Relaxed structures: CdO

The outermost plane of Cd on both faces of a (10-10) film of CdO was replaced by Mg, Ni or Cu. The film has 16 atoms in its cell. They relaxed, at the in-plane lattice that an earlier step gave it.

A (10-10) film of CdO, about 12 Å thick, relaxed in LDA:
16
Lattice="3.5847 0 0 0 5.5609 0 0 0 23.3479" pbc="T T F"
O 1.792 3.384 6.482
Cd 1.792 5.403 6.869
Cd 0 2.827 7.431
O 0 0.67 7.592
O 0 3.451 9.554
Cd 0 0.057 9.699
Cd 1.792 2.866 10.579
O 1.792 0.687 10.686
O 1.792 3.467 12.662
Cd 1.792 0.086 12.769
Cd 0 2.838 13.649
O 0 0.671 13.794
O 0 3.45 15.756
Cd 0 0.047 15.917
Cd 1.792 2.623 16.479
O 1.792 0.603 16.866

A (10-10) film of CdO, about 12 Å thick, with Mg for the outermost Cd, relaxed in LDA:
16
Lattice="3.5847 0 0 0 5.5609 0 0 0 23.3842" pbc="T T F"
O 1.792 3.638 6.822
Mg 1.792 5.488 7.073
O 0 0.595 7.497
Cd 0 2.809 7.511
O 0 3.389 9.665
Cd 0 5.553 9.656
O 1.792 0.624 10.627
Cd 1.792 2.81 10.664
Cd 1.792 0.029 12.72
O 1.792 3.405 12.757
O 0 0.608 13.719
Cd 0 2.772 13.728
Cd 0 0.029 15.873
O 0 3.375 15.887
Mg 1.792 2.707 16.311
O 1.792 0.858 16.563

A (10-10) film of CdO, about 12 Å thick, with Ni for the outermost Cd, spin-polarized, relaxed in LDA:
16
Lattice="3.5847 0 0 0 5.5609 0 0 0 23.3842" pbc="T T F"
O 1.792 3.874 6.973
Ni 1.792 0.076 7.293
O 0 0.624 7.431
Cd 0 2.859 7.505
Cd 0 5.444 9.629
O 0 3.272 9.653
O 1.792 0.506 10.632
Cd 1.792 2.69 10.668
Cd 1.792 5.471 12.716
O 1.792 3.287 12.752
O 0 0.491 13.732
Cd 0 2.663 13.755
Cd 0 0.079 15.879
O 0 3.405 15.953
Ni 1.792 2.857 16.091
O 1.792 1.093 16.411

A (10-10) film of CdO, about 12 Å thick, with Cu for the outermost Cd, spin-polarized, relaxed in LDA:
16
Lattice="3.5847 0 0 0 5.5609 0 0 0 23.3842" pbc="T T F"
O 1.792 3.814 7
Cu 1.792 0.051 7.272
O 0 0.647 7.481
Cd 0 2.849 7.509
Cd 0 5.459 9.633
O 0 3.293 9.671
O 1.792 0.524 10.627
Cd 1.792 2.708 10.671
Cd 1.792 5.489 12.714
O 1.792 3.304 12.757
O 0 0.512 13.714
Cd 0 2.678 13.751
Cd 0 0.068 15.876
O 0 3.428 15.903
Cu 1.792 2.832 16.112
O 1.792 1.033 16.384
